Relaxed structures: ZnSnO3

In ZnSnO3, one Sn atom in 8 was replaced by Mn, Cu or Cd. All runs used one cell of 40 atoms, in which the atoms and the lattice relaxed.

ZnSnO3 (R3c), relaxed in PBE0:
{"group": "R3c", "cell": {"a": 5.264, "c": 14.022}, "sites": [["O", "18b", 0.0144, 0.3108, 0.3794], ["Sn", "6a", 0, 0, 0.2829], ["Zn", "6a", 0, 0, 0.0008]]}

Mn substituting for Sn in ZnSnO3 (R3c), 1 in 8, spin-polarized, relaxed in r2SCAN:
{"group": "R3", "cell": {"a": 10.474, "c": 13.925}, "sites": [["Mn", "3a", 0, 0, 0.7859], ["O", "9b", 0.0138, 0.177, 0.2115], ["O", "9b", 0.0176, 0.3407, 0.7109], ["O", "9b", 0.0191, 0.6798, 0.2149], ["O", "9b", 0.0193, 0.8524, 0.7167], ["O", "9b", 0.151, 0.0108, 0.8753], ["O", "9b", 0.155, 0.1511, 0.3802], ["O", "9b", 0.16, 0.6795, 0.7119], ["O", "9b", 0.1606, 0.4817, 0.2128], ["Sn", "3a", 0, 0, 0.2819], ["Sn", "9b", 0.0012, 0.5001, 0.2826], ["Sn", "9b", 0.0014, 0.5007, 0.783], ["Zn", "3a", 0, 0, 0.5002], ["Zn", "3a", 0, 0, 0.9942], ["Zn", "9b", 0.0071, 0.5038, 0.5002], ["Zn", "9b", 0.1682, 0.8285, 0.3376]]}

Mn substituting for Sn in ZnSnO3 (R3c), 1 in 8, spin-polarized, relaxed in PBEsol:
{"group": "R3", "cell": {"a": 10.486, "c": 13.908}, "sites": [["Mn", "3a", 0, 0, 0.7852], ["O", "9b", 0.0137, 0.1785, 0.2123], ["O", "9b", 0.0174, 0.3392, 0.7117], ["O", "9b", 0.0181, 0.6807, 0.2154], ["O", "9b", 0.0189, 0.8527, 0.717], ["O", "9b", 0.1498, 0.0097, 0.8752], ["O", "9b", 0.1539, 0.1518, 0.3809], ["O", "9b", 0.1618, 0.681, 0.7125], ["O", "9b", 0.1624, 0.4819, 0.2135], ["Sn", "3a", 0, 0, 0.2813], ["Sn", "9b", 0.001, 0.4999, 0.2817], ["Sn", "9b", 0.0015, 0.501, 0.7823], ["Zn", "3a", 0, 0, 0.4997], ["Zn", "3a", 0, 0, 0.9931], ["Zn", "9b", 0.0072, 0.5034, 0.4993], ["Zn", "9b", 0.1684, 0.8281, 0.3367]]}

Mn substituting for Sn in ZnSnO3 (R3c), 1 in 8, spin-polarized, relaxed in r2SCAN+rVV10:
{"group": "R3", "cell": {"a": 10.454, "c": 13.867}, "sites": [["Mn", "3a", 0, 0, 0.7857], ["O", "9b", 0.0138, 0.1774, 0.2118], ["O", "9b", 0.0176, 0.3406, 0.711], ["O", "9b", 0.0189, 0.6801, 0.2151], ["O", "9b", 0.0194, 0.8525, 0.7166], ["O", "9b", 0.1509, 0.0107, 0.8752], ["O", "9b", 0.1547, 0.1512, 0.3804], ["O", "9b", 0.1604, 0.6799, 0.7121], ["O", "9b", 0.1609, 0.4817, 0.2129], ["Sn", "3a", 0, 0, 0.2818], ["Sn", "9b", 0.0012, 0.5001, 0.2823], ["Sn", "9b", 0.0014, 0.5008, 0.7827], ["Zn", "3a", 0, 0, 0.5003], ["Zn", "3a", 0, 0, 0.9943], ["Zn", "9b", 0.0071, 0.5036, 0.5001], ["Zn", "9b", 0.1682, 0.8285, 0.3373]]}

Mn substituting for Sn in ZnSnO3 (R3c), 1 in 8, spin-polarized, relaxed in PBE0:
{"group": "R3", "cell": {"a": 10.461, "c": 13.923}, "sites": [["Mn", "3a", 0, 0, 0.7865], ["O", "9b", 0.0141, 0.1764, 0.211], ["O", "9b", 0.018, 0.3419, 0.7104], ["O", "9b", 0.0201, 0.8535, 0.717], ["O", "9b", 0.0201, 0.6795, 0.2149], ["O", "9b", 0.1512, 0.0118, 0.875], ["O", "9b", 0.1555, 0.1505, 0.3799], ["O", "9b", 0.1587, 0.6791, 0.7117], ["O", "9b", 0.1593, 0.4813, 0.2124], ["Sn", "3a", 0, 0, 0.282], ["Sn", "9b", 0.0011, 0.5, 0.2828], ["Sn", "9b", 0.0013, 0.5005, 0.7832], ["Zn", "3a", 0, 0, 0.5003], ["Zn", "3a", 0, 0, 0.9951], ["Zn", "9b", 0.0073, 0.5043, 0.5004], ["Zn", "9b", 0.1682, 0.8284, 0.338]]}

Mn substituting for Sn in ZnSnO3 (R3c), 1 in 8, spin-polarized, relaxed in HSE06:
{"group": "R3", "cell": {"a": 10.463, "c": 13.929}, "sites": [["Mn", "3a", 0, 0, 0.7866], ["O", "9b", 0.0141, 0.1764, 0.2111], ["O", "9b", 0.0181, 0.3419, 0.7105], ["O", "9b", 0.0201, 0.8535, 0.717], ["O", "9b", 0.0201, 0.6795, 0.215], ["O", "9b", 0.1512, 0.0118, 0.8751], ["O", "9b", 0.1555, 0.1504, 0.38], ["O", "9b", 0.1587, 0.6791, 0.7117], ["O", "9b", 0.1593, 0.4813, 0.2125], ["Sn", "3a", 0, 0, 0.282], ["Sn", "9b", 0.0011, 0.5, 0.2829], ["Sn", "9b", 0.0013, 0.5005, 0.7833], ["Zn", "3a", 0, 0, 0.5001], ["Zn", "3a", 0, 0, 0.9949], ["Zn", "9b", 0.0072, 0.5043, 0.5003], ["Zn", "9b", 0.1682, 0.8284, 0.3378]]}

Cu substituting for Sn in ZnSnO3 (R3c), 1 in 8, spin-polarized, relaxed in r2SCAN:
{"group": "R3", "cell": {"a": 10.48, "c": 13.974}, "sites": [["Cu", "3a", 0, 0, 0.7853], ["O", "9b", 0.0125, 0.177, 0.2114], ["O", "9b", 0.0164, 0.3393, 0.7117], ["O", "9b", 0.0194, 0.6807, 0.2145], ["O", "9b", 0.0209, 0.8445, 0.7176], ["O", "9b", 0.1525, 0.0084, 0.8794], ["O", "9b", 0.1548, 0.1499, 0.3799], ["O", "9b", 0.1615, 0.6793, 0.712], ["O", "9b", 0.1619, 0.4823, 0.2131], ["Sn", "3a", 0, 0, 0.281], ["Sn", "9b", 0.0017, 0.5004, 0.783], ["Sn", "9b", 0.0023, 0.5009, 0.2825], ["Zn", "3a", 0, 0, 0.4983], ["Zn", "3a", 0, 0, 0.9881], ["Zn", "9b", 0.0083, 0.5052, 0.4979], ["Zn", "9b", 0.1671, 0.8287, 0.3374]]}

Cu substituting for Sn in ZnSnO3 (R3c), 1 in 8, spin-polarized, relaxed in PBEsol:
{"group": "R3", "cell": {"a": 10.499, "c": 13.945}, "sites": [["Cu", "3a", 0, 0, 0.7852], ["O", "9b", 0.0128, 0.1783, 0.2118], ["O", "9b", 0.0161, 0.3384, 0.7117], ["O", "9b", 0.019, 0.6818, 0.2152], ["O", "9b", 0.02, 0.8442, 0.7182], ["O", "9b", 0.151, 0.007, 0.8791], ["O", "9b", 0.1536, 0.1505, 0.3804], ["O", "9b", 0.1625, 0.6807, 0.7126], ["O", "9b", 0.1635, 0.4825, 0.2135], ["Sn", "3a", 0, 0, 0.2803], ["Sn", "9b", 0.0015, 0.5006, 0.7821], ["Sn", "9b", 0.0024, 0.5009, 0.2817], ["Zn", "3a", 0, 0, 0.4979], ["Zn", "3a", 0, 0, 0.9894], ["Zn", "9b", 0.0075, 0.5045, 0.4978], ["Zn", "9b", 0.1673, 0.8284, 0.3363]]}

Cu substituting for Sn in ZnSnO3 (R3c), 1 in 8, spin-polarized, relaxed in r2SCAN+rVV10 (doubtful):
{"group": "R3", "cell": {"a": 10.462, "c": 13.914}, "sites": [["Cu", "3a", 0, 0, 0.7842], ["O", "9b", 0.0119, 0.1776, 0.212], ["O", "9b", 0.0161, 0.3381, 0.7126], ["O", "9b", 0.0191, 0.6812, 0.2146], ["O", "9b", 0.0211, 0.8432, 0.7175], ["O", "9b", 0.1523, 0.0082, 0.8803], ["O", "9b", 0.1546, 0.1497, 0.3802], ["O", "9b", 0.1626, 0.4822, 0.2136], ["O", "9b", 0.1631, 0.6793, 0.7123], ["Sn", "3a", 0, 0, 0.2808], ["Sn", "9b", 0.0019, 0.5003, 0.7826], ["Sn", "9b", 0.0025, 0.501, 0.2825], ["Zn", "3a", 0, 0, 0.498], ["Zn", "3a", 0, 0, 0.9868], ["Zn", "9b", 0.0091, 0.5056, 0.4969], ["Zn", "9b", 0.1668, 0.8287, 0.3365]]}

Cu substituting for Sn in ZnSnO3 (R3c), 1 in 8, spin-polarized, relaxed in PBE0:
{"group": "R3", "cell": {"a": 10.47, "c": 13.98}, "sites": [["Cu", "3a", 0, 0, 0.7848], ["O", "9b", 0.0127, 0.1764, 0.2111], ["O", "9b", 0.0168, 0.3397, 0.712], ["O", "9b", 0.0202, 0.6799, 0.2142], ["O", "9b", 0.0219, 0.8453, 0.7174], ["O", "9b", 0.1527, 0.0097, 0.8799], ["O", "9b", 0.1558, 0.1489, 0.3795], ["O", "9b", 0.1605, 0.4818, 0.2128], ["O", "9b", 0.1611, 0.6785, 0.7116], ["Sn", "3a", 0, 0, 0.2812], ["Sn", "9b", 0.0018, 0.5, 0.7834], ["Sn", "9b", 0.0031, 0.5012, 0.2832], ["Zn", "3a", 0, 0, 0.4983], ["Zn", "3a", 0, 0, 0.9868], ["Zn", "9b", 0.0085, 0.5059, 0.4979], ["Zn", "9b", 0.1665, 0.8289, 0.3379]]}

Cu substituting for Sn in ZnSnO3 (R3c), 1 in 8, spin-polarized, relaxed in HSE06:
{"group": "R3", "cell": {"a": 10.472, "c": 13.987}, "sites": [["Cu", "3a", 0, 0, 0.7851], ["O", "9b", 0.0127, 0.1764, 0.2111], ["O", "9b", 0.0167, 0.3398, 0.7119], ["O", "9b", 0.0203, 0.68, 0.2142], ["O", "9b", 0.0219, 0.8454, 0.7174], ["O", "9b", 0.1527, 0.0096, 0.8799], ["O", "9b", 0.1557, 0.1489, 0.3796], ["O", "9b", 0.1605, 0.4818, 0.2128], ["O", "9b", 0.1609, 0.6786, 0.7118], ["Sn", "3a", 0, 0, 0.2812], ["Sn", "9b", 0.0017, 0.4999, 0.7834], ["Sn", "9b", 0.0029, 0.5011, 0.2832], ["Zn", "3a", 0, 0, 0.4981], ["Zn", "3a", 0, 0, 0.9871], ["Zn", "9b", 0.0085, 0.5058, 0.4978], ["Zn", "9b", 0.1665, 0.8288, 0.3377]]}

Cd substituting for Sn in ZnSnO3 (R3c), 1 in 8, spin-polarized, relaxed in r2SCAN:
{"group": "R3", "cell": {"a": 10.56, "c": 14.089}, "sites": [["Cd", "3a", 0, 0, 0.7773], ["O", "9b", 0.0171, 0.3367, 0.7155], ["O", "9b", 0.0173, 0.6786, 0.2113], ["O", "9b", 0.0177, 0.1795, 0.2139], ["O", "9b", 0.0185, 0.825, 0.7134], ["O", "9b", 0.1547, 0.1467, 0.3794], ["O", "9b", 0.1559, 0.0011, 0.8867], ["O", "9b", 0.1624, 0.4828, 0.214], ["O", "9b", 0.1627, 0.6774, 0.7128], ["Sn", "3a", 0, 0, 0.2816], ["Sn", "9b", 0.0003, 0.5005, 0.2818], ["Sn", "9b", 0.0007, 0.5, 0.7827], ["Zn", "3a", 0, 0, 0.4986], ["Zn", "3a", 0, 0, 0.9891], ["Zn", "9b", 0.0015, 0.5009, 0.4981], ["Zn", "9b", 0.003, 0.5013, 0.9997]]}

Cd substituting for Sn in ZnSnO3 (R3c), 1 in 8, spin-polarized, relaxed in PBEsol:
{"group": "R3", "cell": {"a": 10.571, "c": 14.074}, "sites": [["Cd", "3a", 0, 0, 0.773], ["O", "9b", 0.0161, 0.334, 0.7169], ["O", "9b", 0.0162, 0.1807, 0.2148], ["O", "9b", 0.0171, 0.6808, 0.2119], ["O", "9b", 0.0194, 0.8223, 0.7144], ["O", "9b", 0.1534, 0.1467, 0.3803], ["O", "9b", 0.155, 0.0011, 0.8874], ["O", "9b", 0.1644, 0.483, 0.2151], ["O", "9b", 0.1659, 0.6777, 0.713], ["Sn", "3a", 0, 0, 0.2808], ["Sn", "9b", 0.0006, 0.5008, 0.2813], ["Sn", "9b", 0.0013, 0.5, 0.7819], ["Zn", "3a", 0, 0, 0.4973], ["Zn", "3a", 0, 0, 0.9851], ["Zn", "9b", 0.0026, 0.5018, 0.999], ["Zn", "9b", 0.0035, 0.5018, 0.4967]]}

Cd substituting for Sn in ZnSnO3 (R3c), 1 in 8, spin-polarized, relaxed in r2SCAN+rVV10:
{"group": "R3", "cell": {"a": 10.54, "c": 14.022}, "sites": [["Cd", "3a", 0, 0, 0.777], ["O", "9b", 0.017, 0.3365, 0.7154], ["O", "9b", 0.0176, 0.1797, 0.2139], ["O", "9b", 0.0177, 0.6792, 0.2117], ["O", "9b", 0.0185, 0.825, 0.714], ["O", "9b", 0.1544, 0.1468, 0.3795], ["O", "9b", 0.1556, 0.0009, 0.8865], ["O", "9b", 0.1627, 0.4828, 0.2142], ["O", "9b", 0.1629, 0.6777, 0.7129], ["Sn", "3a", 0, 0, 0.2813], ["Sn", "9b", 0.0003, 0.5004, 0.2815], ["Sn", "9b", 0.0006, 0.4999, 0.7823], ["Zn", "3a", 0, 0, 0.4984], ["Zn", "3a", 0, 0, 0.9893], ["Zn", "9b", 0.0014, 0.501, 0.4981], ["Zn", "9b", 0.0028, 0.5013, 0.9995]]}

Cd substituting for Sn in ZnSnO3 (R3c), 1 in 8, spin-polarized, relaxed in PBE0:
{"group": "R3", "cell": {"a": 10.551, "c": 14.098}, "sites": [["Cd", "3a", 0, 0, 0.7809], ["O", "9b", 0.0177, 0.3389, 0.7145], ["O", "9b", 0.0178, 0.8285, 0.7125], ["O", "9b", 0.0182, 0.6768, 0.2114], ["O", "9b", 0.0203, 0.179, 0.2136], ["O", "9b", 0.1552, 0.1469, 0.3791], ["O", "9b", 0.156, 0.001, 0.8856], ["O", "9b", 0.1598, 0.6793, 0.7138], ["O", "9b", 0.161, 0.4818, 0.2137], ["Sn", "3a", 0, 0, 0.2825], ["Sn", "9b", 0.0001, 0.5003, 0.7824], ["Sn", "9b", 0.1662, 0.3348, 0.6146], ["Zn", "3a", 0, 0, 0.4999], ["Zn", "3a", 0, 0, 0.9932], ["Zn", "9b", 0.0038, 0.5001, 0.9981], ["Zn", "9b", 0.1669, 0.3342, 0.8334]]}

Cd substituting for Sn in ZnSnO3 (R3c), 1 in 8, spin-polarized, relaxed in HSE06:
{"group": "R3", "cell": {"a": 10.553, "c": 14.101}, "sites": [["Cd", "3a", 0, 0, 0.7809], ["O", "9b", 0.0177, 0.339, 0.7144], ["O", "9b", 0.018, 0.8285, 0.7127], ["O", "9b", 0.0183, 0.677, 0.2114], ["O", "9b", 0.0201, 0.179, 0.2135], ["O", "9b", 0.1551, 0.1468, 0.3791], ["O", "9b", 0.1561, 0.0012, 0.8857], ["O", "9b", 0.1598, 0.679, 0.7137], ["O", "9b", 0.1609, 0.4818, 0.2137], ["Sn", "3a", 0, 0, 0.2825], ["Sn", "9b", 0.0001, 0.5002, 0.7825], ["Sn", "9b", 0.1662, 0.3345, 0.6148], ["Zn", "3a", 0, 0, 0.4996], ["Zn", "3a", 0, 0, 0.9932], ["Zn", "9b", 0.0036, 0.5003, 0.9981], ["Zn", "9b", 0.167, 0.3341, 0.833]]}
